Relaxed structures: Mo3Al

The amount of Bi in Mo3Al was varied, by putting it in place of one Mo atom in cells of 32, 16 and 8 atoms. In each cell the atoms and the lattice relaxed.

Mo3Al (Pm-3n), relaxed in rVV10 (VASP):
{"group": "Pm-3n", "cell": {"a": 5.0}, "sites": [["Al", "2a", 0, 0, 0], ["Mo", "6c", 0, 0.5, 0.25]]}

Bi substituting for Mo in Mo3Al (Pm-3n), 4.17% Bi, relaxed in r2SCAN (our DFT code):
{"group": "I-4m2", "cell": {"a": 9.955, "c": 9.984}, "sites": [["Al", "8i", 0, 0.2427, 0.8785], ["Al", "8i", 0, 0.25, 0.3743], ["Bi", "2d", 0, 0.5, 0.75], ["Mo", "2a", 0, 0, 0], ["Mo", "2b", 0, 0, 0.5], ["Mo", "2c", 0, 0.5, 0.25], ["Mo", "4e", 0, 0, 0.2514], ["Mo", "4f", 0, 0.5, 0.0109], ["Mo", "16j", 0.1242, 0.2506, 0.1253], ["Mo", "16j", 0.1269, 0.2458, 0.6232]]}

Bi substituting for Mo in Mo3Al (Pm-3n), 4.17% Bi, relaxed in PBEsol (our DFT code):
{"group": "I-4m2", "cell": {"a": 9.903, "c": 9.935}, "sites": [["Al", "8i", 0, 0.2427, 0.8787], ["Al", "8i", 0, 0.25, 0.3744], ["Bi", "2d", 0, 0.5, 0.75], ["Mo", "2a", 0, 0, 0], ["Mo", "2b", 0, 0, 0.5], ["Mo", "2c", 0, 0.5, 0.25], ["Mo", "4e", 0, 0, 0.2514], ["Mo", "4f", 0, 0.5, 0.0108], ["Mo", "16j", 0.1242, 0.2506, 0.1253], ["Mo", "16j", 0.1268, 0.2456, 0.6232]]}

Bi substituting for Mo in Mo3Al (Pm-3n), 4.17% Bi, relaxed in HSE06 (our DFT code):
{"group": "I-4m2", "cell": {"a": 9.905, "c": 9.929}, "sites": [["Al", "8i", 0, 0.2426, 0.8783], ["Al", "8i", 0, 0.2503, 0.3744], ["Bi", "2d", 0, 0.5, 0.75], ["Mo", "2a", 0, 0, 0], ["Mo", "2b", 0, 0, 0.5], ["Mo", "2c", 0, 0.5, 0.25], ["Mo", "4e", 0, 0, 0.2517], ["Mo", "4f", 0, 0.5, 0.0105], ["Mo", "16j", 0.1241, 0.2508, 0.1253], ["Mo", "16j", 0.1271, 0.2458, 0.6234]]}

Bi substituting for Mo in Mo3Al (Pm-3n), 8.33% Bi, relaxed in r2SCAN (our DFT code):
{"group": "I-42m", "cell": {"a": 7.09, "c": 10.068}, "sites": [["Al", "8i", 0.2433, 0.2433, 0.1277], ["Bi", "2b", 0, 0, 0.5], ["Mo", "2a", 0, 0, 0], ["Mo", "4e", 0, 0, 0.241], ["Mo", "16j", 0.1202, 0.3716, 0.8721]]}

Bi substituting for Mo in Mo3Al (Pm-3n), 8.33% Bi, relaxed in PBEsol (our DFT code):
{"group": "I-42m", "cell": {"a": 7.052, "c": 10.017}, "sites": [["Al", "8i", 0.2434, 0.2434, 0.1279], ["Bi", "2b", 0, 0, 0.5], ["Mo", "2a", 0, 0, 0], ["Mo", "4e", 0, 0, 0.241], ["Mo", "16j", 0.1202, 0.3715, 0.8721]]}

Bi substituting for Mo in Mo3Al (Pm-3n), 8.33% Bi, relaxed in HSE06 (our DFT code):
{"group": "I-42m", "cell": {"a": 7.054, "c": 10.006}, "sites": [["Al", "8i", 0.2432, 0.2432, 0.1275], ["Bi", "2b", 0, 0, 0.5], ["Mo", "2a", 0, 0, 0], ["Mo", "4e", 0, 0, 0.2412], ["Mo", "16j", 0.1202, 0.3716, 0.8721]]}

Bi substituting for Mo in Mo3Al (Pm-3n), 16.7% Bi, relaxed in r2SCAN (our DFT code):
{"group": "P-4m2", "cell": {"a": 5.055, "c": 5.173}, "sites": [["Al", "2g", 0, 0.5, 0.2759], ["Bi", "1a", 0, 0, 0], ["Mo", "1d", 0, 0, 0.5], ["Mo", "4k", 0.2594, 0.5, 0.7437]]}

Bi substituting for Mo in Mo3Al (Pm-3n), 16.7% Bi, relaxed in PBEsol (our DFT code):
{"group": "P-4m2", "cell": {"a": 5.026, "c": 5.15}, "sites": [["Al", "2g", 0, 0.5, 0.2756], ["Bi", "1a", 0, 0, 0], ["Mo", "1d", 0, 0, 0.5], ["Mo", "4k", 0.2575, 0.5, 0.7428]]}

Bi substituting for Mo in Mo3Al (Pm-3n), 16.7% Bi, relaxed in rVV10 (VASP):
{"group": "P-4m2", "cell": {"a": 5.12, "c": 5.236}, "sites": [["Al", "2g", 0, 0.5, 0.2783], ["Bi", "1a", 0, 0, 0], ["Mo", "1d", 0, 0, 0.5], ["Mo", "4k", 0.2583, 0.5, 0.7434]]}

Bi substituting for Mo in Mo3Al (Pm-3n), 16.7% Bi, relaxed in HSE06 (our DFT code):
{"group": "P-4m2", "cell": {"a": 5.041, "c": 5.127}, "sites": [["Al", "2g", 0, 0.5, 0.277], ["Bi", "1a", 0, 0, 0], ["Mo", "1d", 0, 0, 0.5], ["Mo", "4k", 0.2629, 0.5, 0.7465]]}

Bi substituting for Mo in Mo3Al (Pm-3n), 16.7% Bi, relaxed in LDA (CP2K):
{"group": "P-4m2", "cell": {"a": 4.992, "c": 5.11}, "sites": [["Al", "2g", 0, 0.5, 0.2767], ["Bi", "1a", 0, 0, 0], ["Mo", "1d", 0, 0, 0.5], ["Mo", "4k", 0.2571, 0.5, 0.7428]]}
